Crystal record: Ca5CdO6 (Cm)

Ca5CdO6 was built from Mg5ZnO6 (Cm; itself made from MgO by substitution) by replacing Zn by Cd, then replacing Mg by Ca.

The DFT code relaxed the cell in PBEsol, with the DFT code's soft PAW datasets, plane waves to 420 eV, Gaussian smearing of 0.1 eV. That geometry also served for the hybrid HSE06. A copy was also relaxed with the machine-learned potential MACE-MPA-0.

Computing times, on virtual CPUs of a shared Intel Xeon (Granite Rapids) server
Method | k-points | One run
PBEsol | 9×9×4 | 2.2 min on 1 CPU
r2SCAN | 9×9×4 | 2.8 min on 2 CPUs
HSE06 | 5×5×2 | 5.4 min on 2 CPUs
MACE-MPA-0 | n/a | under 1 s on 1 CPU
One run is the wall time to compute the 12-atom cell from scratch, at fixed geometry with those k-points, plus any analysis of its bands, orbitals and charges, which differs between methods.

Monoclinic, Cm (No. 8), with a = 11.664 Å, b = 3.944 Å, c = 8.286 Å, β = 90.9°
O 2a (0.8025, 0, 0.137), 2a (0.1950, 0, 0.860), 2a (0.1420, 0, 0.474), 2a (0.5270, 0, 0.196), 2a (0.4727, 0, 0.806), 2a (0.8612, 0, 0.528)
Ca 2a (0.6389, 0, 0.970), 2a (0.3623, 0, 0.032), 2a (0.6925, 0, 0.360), 2a (0.3071, 0, 0.638), 2a (0.0282, 0, 0.692)
Cd 2a (0.9707, 0, 0.308)

Ca has 5 O at 2.26 to 2.40 Å; Cd has 5 O at 2.24 to 2.41 Å.

Property | Method and value
Band gap (eV) | PBEsol gives 2.35, HSE06 gives 3.81
Formation energy (eV/atom) | PBEsol gives −2.643, MACE-MPA-0 gives −2.722
Volume per atom (Å³) | PBEsol gives 15.88, MACE-MPA-0 gives 16.62
Bulk modulus (GPa) | MACE-MPA-0 gives 80
Harmonic-mean electron mass (m_e) | PBEsol gives 0.417

In PBEsol the gap is indirect; the valence edge is mainly O p; the conduction edge is mainly Cd s, O s and O p.

At 0 K, MACE-MPA-0 finds no imaginary vibration in a supercell of 48 atoms.